Relaxed structures: WTiMo2Te8

In WTiMo2Te8, every W atom was replaced by V or Re. Each began in the structure of WTiMo2Te8, and the atoms and the lattice relaxed within its symmetry.

VTiMo2Te8 (Pmm2), spin-polarized, relaxed in r2SCAN+rVV10:
{"group": "Pmm2", "cell": {"a": 3.59, "b": 13.744, "c": 6.317}, "sites": [["Mo", "1a", 0, 0, 0.6676], ["Mo", "1b", 0, 0.5, 0.3324], ["Te", "2g", 0, 0.1298, 0.3329], ["Te", "2g", 0, 0.3745, 0.6712], ["Te", "2h", 0.5, 0.1291, 0.8271], ["Te", "2h", 0.5, 0.3721, 0.1675], ["Ti", "1c", 0.5, 0, 0.1648], ["V", "1d", 0.5, 0.5, 0.8379]]}

VTiMo2Te8 (Pmm2), spin-polarized, relaxed in rVV10:
{"group": "Pmm2", "cell": {"a": 3.642, "b": 13.813, "c": 6.393}, "sites": [["Mo", "1a", 0, 0, 0.6671], ["Mo", "1b", 0, 0.5, 0.3329], ["Te", "2g", 0, 0.1312, 0.3318], ["Te", "2g", 0, 0.3737, 0.6728], ["Te", "2h", 0.5, 0.1306, 0.8274], ["Te", "2h", 0.5, 0.371, 0.1664], ["Ti", "1c", 0.5, 0, 0.1643], ["V", "1d", 0.5, 0.5, 0.8388]]}

ReTiMo2Te8 (Pmm2), spin-polarized, relaxed in r2SCAN+rVV10:
{"group": "Pmm2", "cell": {"a": 3.595, "b": 13.845, "c": 6.239}, "sites": [["Mo", "1a", 0, 0, 0.6597], ["Mo", "1b", 0, 0.5, 0.32], ["Re", "1d", 0.5, 0.5, 0.8466], ["Te", "2g", 0, 0.1319, 0.3327], ["Te", "2g", 0, 0.3778, 0.6696], ["Te", "2h", 0.5, 0.1264, 0.8294], ["Te", "2h", 0.5, 0.3695, 0.1659], ["Ti", "1c", 0.5, 0, 0.1787]]}
